Relaxed structures: HfNiSi3

In HfNiSi3, every Hf atom was replaced by Ti, V, Zr or Ta. Each began in the structure of HfNiSi3, and the atoms and the lattice relaxed within its symmetry.

HfNiSi3 (P2/m), relaxed in PBEsol:
{"group": "P2/m", "cell": {"a": 3.863, "b": 3.744, "c": 10.246, "beta": 100.86}, "sites": [["Hf", "2m", 0.1732, 0, 0.3463], ["Ni", "2n", 0.3866, 0.5, 0.7722], ["Si", "2m", 0.4408, 0, 0.8847], ["Si", "2n", 0.0581, 0.5, 0.1166], ["Si", "2n", 0.2797, 0.5, 0.5595]]}

TiNiSi3 (Cmmm), relaxed in HSE06:
{"group": "Cmmm", "cell": {"a": 3.812, "b": 20.004, "c": 3.663}, "sites": [["Ni", "4j", 0, 0.3853, 0.5], ["Si", "4i", 0, 0.4422, 0], ["Si", "4j", 0, 0.059, 0.5], ["Si", "4j", 0, 0.2799, 0.5], ["Ti", "4i", 0, 0.1756, 0]]}

VNiSi3 (P2/m), spin-polarized, unstable to distortion according to a learned potential, relaxed in r2SCAN (doubtful):
{"group": "P2/m", "cell": {"a": 3.798, "b": 3.694, "c": 10.276, "beta": 100.64}, "sites": [["Ni", "2n", 0.3859, 0.5, 0.7714], ["Si", "2m", 0.4416, 0, 0.8846], ["Si", "2n", 0.0587, 0.5, 0.1173], ["Si", "2n", 0.2807, 0.5, 0.5615], ["V", "2m", 0.1798, 0, 0.3597]]}

ZrNiSi3 (P2/m), relaxed in r2SCAN:
{"group": "P2/m", "cell": {"a": 3.888, "b": 3.802, "c": 10.297, "beta": 100.88}, "sites": [["Ni", "2n", 0.3882, 0.5, 0.7746], ["Si", "2m", 0.4401, 0, 0.8846], ["Si", "2n", 0.0575, 0.5, 0.1161], ["Si", "2n", 0.2802, 0.5, 0.5605], ["Zr", "2m", 0.1729, 0, 0.3458]]}

ZrNiSi3 (P2/m), relaxed in HSE06:
{"group": "P2/m", "cell": {"a": 3.877, "b": 3.788, "c": 10.27, "beta": 100.88}, "sites": [["Ni", "2n", 0.3882, 0.5, 0.7748], ["Si", "2m", 0.4404, 0, 0.8847], ["Si", "2n", 0.0575, 0.5, 0.116], ["Si", "2n", 0.2804, 0.5, 0.5608], ["Zr", "2m", 0.1729, 0, 0.3457]]}

TaNiSi3 (P2/m), relaxed in PBEsol:
{"group": "P2/m", "cell": {"a": 3.867, "b": 3.62, "c": 10.196, "beta": 100.68}, "sites": [["Ni", "2n", 0.3916, 0.5, 0.7701], ["Si", "2m", 0.378, 0, 0.8881], ["Si", "2n", 0.0672, 0.5, 0.1181], ["Si", "2n", 0.278, 0.5, 0.5589], ["Ta", "2m", 0.186, 0, 0.3628]]}

TaNiSi3 (P2/m), relaxed in r2SCAN:
{"group": "P2/m", "cell": {"a": 3.888, "b": 3.63, "c": 10.21, "beta": 100.87}, "sites": [["Ni", "2n", 0.3711, 0.5, 0.7707], ["Si", "2m", 0.4863, 0, 0.1121], ["Si", "2n", 0.0588, 0.5, 0.1183], ["Si", "2n", 0.2803, 0.5, 0.5592], ["Ta", "2m", 0.1791, 0, 0.3643]]}

TaNiSi3 (P2/m), relaxed in HSE06:
{"group": "P2/m", "cell": {"a": 3.873, "b": 3.631, "c": 10.161, "beta": 100.73}, "sites": [["Ni", "2n", 0.3968, 0.5, 0.7709], ["Si", "2m", 0.3801, 0, 0.8878], ["Si", "2n", 0.0625, 0.5, 0.1178], ["Si", "2n", 0.2777, 0.5, 0.5592], ["Ta", "2m", 0.1874, 0, 0.3634]]}

VNiSi3 (P2/m), held on the lattice of HfNiSi3, spin-polarized, relaxed in PBEsol:
{"group": "P2/m", "cell": {"a": 3.863, "b": 3.744, "c": 10.246, "beta": 100.86}, "sites": [["Ni", "2n", 0.3857, 0.5, 0.7714], ["Si", "2m", 0.4421, 0, 0.8832], ["Si", "2n", 0.0594, 0.5, 0.119], ["Si", "2n", 0.2798, 0.5, 0.5597], ["V", "2m", 0.1828, 0, 0.3654]]}

VNiSi3 (P2/m), held on the lattice of HfNiSi3, spin-polarized, relaxed in r2SCAN (doubtful):
{"group": "P2/m", "cell": {"a": 3.876, "b": 3.767, "c": 10.249, "beta": 100.9}, "sites": [["Ni", "2n", 0.3868, 0.5, 0.7731], ["Si", "2m", 0.4409, 0, 0.8836], ["Si", "2n", 0.0591, 0.5, 0.1185], ["Si", "2n", 0.2805, 0.5, 0.5609], ["V", "2m", 0.1793, 0, 0.3584]]}

VNiSi3 (P2/m), held on the lattice of HfNiSi3, spin-polarized, relaxed in HSE06 (doubtful):
{"group": "P2/m", "cell": {"a": 3.871, "b": 3.765, "c": 10.234, "beta": 100.9}, "sites": [["Ni", "2n", 0.3868, 0.5, 0.7731], ["Si", "2m", 0.4413, 0, 0.8841], ["Si", "2n", 0.0589, 0.5, 0.1179], ["Si", "2n", 0.2806, 0.5, 0.5612], ["V", "2m", 0.1749, 0, 0.3496]]}
